K2Na2OBr2 (I4/mmm)

K2Na2OBr2 was derived from Rb2Na2OBr2 (I4/mmm; itself made from Na4OBr2 by substitution) by replacing Rb by K.

How was it computed?
We optimised the atoms and lattice with plane-wave PBE+D3(BJ) in VASP, keeping the symmetry. We then ran the hybrid HSE06@PBE (GPAW) and r2SCAN+D4 (VASP) on the result.

Computing times, on virtual CPUs of a shared server
Method | k-points | One run
PBE+D3(BJ) (VASP) | 5×5×5 | not given
r2SCAN+D4 (VASP) | 5×5×5 | not given
HSE06@PBE (GPAW) | 3×3×3 | 2.4 min on 4 CPUs
One run is the wall time to compute the 7-atom cell from scratch, at fixed geometry with those k-points, plus any analysis of its bands, orbitals and charges, which differs between methods.

A machine-learned potential finds that this structure, once disturbed, distorts and gains at least 36 meV per atom. The formation energy's elemental references include the Br2 molecule.

Where are the atoms?
The crystal is tetragonal (I4/mmm). Its primitive cell in fractional coordinates:
a, b, c = 5.177, 5.177, 8.091 Å; α, β, γ = 108.66°, 71.34°, 90°
O 0 0 0
Na 0.1534 0.8466 0.6931
Na 0.8466 0.1534 0.3069
Br 0.3464 0.6536 0.3071
Br 0.6536 0.3464 0.6929
K 0.5 0 0
K 0 0.5 0

What does the calculation predict?
Property | Method and value
Band gap (eV) | PBE+D3(BJ) gives 1.19, HSE06@PBE gives 2.70, r2SCAN+D4 gives 1.62
Formation energy (eV/atom) | PBE+D3(BJ) gives −1.533
Volume per atom (Å³) | PBE+D3(BJ) gives 27.62
Harmonic-mean electron mass (m_e) | PBE+D3(BJ) gives 0.370

In PBE+D3(BJ) the gap is direct; the valence edge is mainly O p; the conduction edge is mainly Na s and Br s.